GeTi2SnO6 (P4/mmm)

This crystal was derived from PbTi2SnO6 (P4/mmm; itself made from PbTiO3 by substitution) by replacing Pb by Ge.

The geometry is from PBEsol (our DFT code, 420 eV cutoff) under symmetry constraints. Single-point runs followed with the hybrid HSE06 (our DFT code) and PBEsol+U (Quantum ESPRESSO; U = 3 eV on Ti 3d with atomic projectors). Values from the machine-learned potential MACE-MPA-0 follow a separate relaxation.

Computing times, on virtual CPUs of a shared Intel Xeon (Granite Rapids) server
Method | k-points | One run
PBEsol (our DFT code) | 6×6×3 | 9.4 s on 1 CPU
PBEsol+U (Quantum ESPRESSO) | 6×6×3 | not given
mBJ (VASP) | 6×6×3 | not given
HSE06 (our DFT code) | 4×4×2 | 2.8 min on 1 CPU
MACE-MPA-0 | n/a | under 1 s on 1 CPU
One run is the wall time to compute the 10-atom cell from scratch, at fixed geometry with those k-points, plus any analysis of its bands, orbitals and charges, which differs between methods.

A machine-learned potential finds that this structure, once disturbed, distorts and gains at least 168 meV per atom.

Tetragonal, P4/mmm (No. 123), with a = 3.869 Å, c = 7.734 Å
O 4i (0, 1/2, 0.256), 1c (1/2, 1/2, 0), 1d (1/2, 1/2, 1/2)
Ti 2h (1/2, 1/2, 0.254)
Sn 1a (0, 0, 0)
Ge 1b (0, 0, 1/2)

Ti has 6 O at 1.90 to 1.97 Å.

Property | Method and value
Band gap (eV) | PBEsol gives 1.33, HSE06 gives 2.38, PBEsol+U gives 1.67
Formation energy (eV/atom) | PBEsol gives −2.174, MACE-MPA-0 gives −2.207
Volume per atom (Å³) | PBEsol gives 11.58, MACE-MPA-0 gives 12.02
Bulk modulus (GPa) | PBEsol gives 194, MACE-MPA-0 gives 169
Harmonic-mean hole mass (m_e) | PBEsol gives 0.36
Shear modulus (GPa) | PBEsol gives 87, MACE-MPA-0 gives 69
Highest TO phonon at Γ (cm⁻¹) | PBEsol gives 766, MACE-MPA-0 gives 689

In PBEsol the gap is indirect; the valence edge is mainly O p and Sn s; the conduction edge is mainly Ti d.

At 0 K, PBEsol finds it unstable, with imaginary vibration at the zone centre (down to 220i cm⁻¹).